Relaxed structures: InGa3Se2S2

Hydrostatic pressure was applied to InGa3Se2S2. The atoms and the lattice relaxed at each pressure.

InGa3Se2S2 (P3m1), at 1.5 GPa, relaxed in PBE+D3(BJ):
{"group": "P3m1", "cell": {"a": 3.715, "c": 15.521}, "sites": [["Ga", "1a", 0, 0, 0.6682], ["Ga", "1c", "2/3", "1/3", 0.1654], ["Ga", "1c", "2/3", "1/3", 0.3221], ["In", "1a", 0, 0, 0.8359], ["S", "1a", 0, 0, 0.1003], ["S", "1c", "2/3", "1/3", 0.9178], ["Se", "1a", 0, 0, 0.3991], ["Se", "1c", "2/3", "1/3", 0.5912]]}

InGa3Se2S2 (P3m1), at 3 GPa, relaxed in PBE+D3(BJ):
{"group": "P3m1", "cell": {"a": 3.683, "c": 15.282}, "sites": [["Ga", "1a", 0, 0, 0.6674], ["Ga", "1c", "2/3", "1/3", 0.1646], ["Ga", "1c", "2/3", "1/3", 0.3227], ["In", "1a", 0, 0, 0.8366], ["S", "1a", 0, 0, 0.0981], ["S", "1c", "2/3", "1/3", 0.9204], ["Se", "1a", 0, 0, 0.4014], ["Se", "1c", "2/3", "1/3", 0.5888]]}

InGa3Se2S2 (P3m1), at 6 GPa, relaxed in PBE+D3(BJ):
{"group": "P3m1", "cell": {"a": 3.628, "c": 14.975}, "sites": [["Ga", "1a", 0, 0, 0.6666], ["Ga", "1c", "2/3", "1/3", 0.1638], ["Ga", "1c", "2/3", "1/3", 0.3234], ["In", "1a", 0, 0, 0.8371], ["S", "1a", 0, 0, 0.0953], ["S", "1c", "2/3", "1/3", 0.9238], ["Se", "1a", 0, 0, 0.4044], ["Se", "1c", "2/3", "1/3", 0.5857]]}
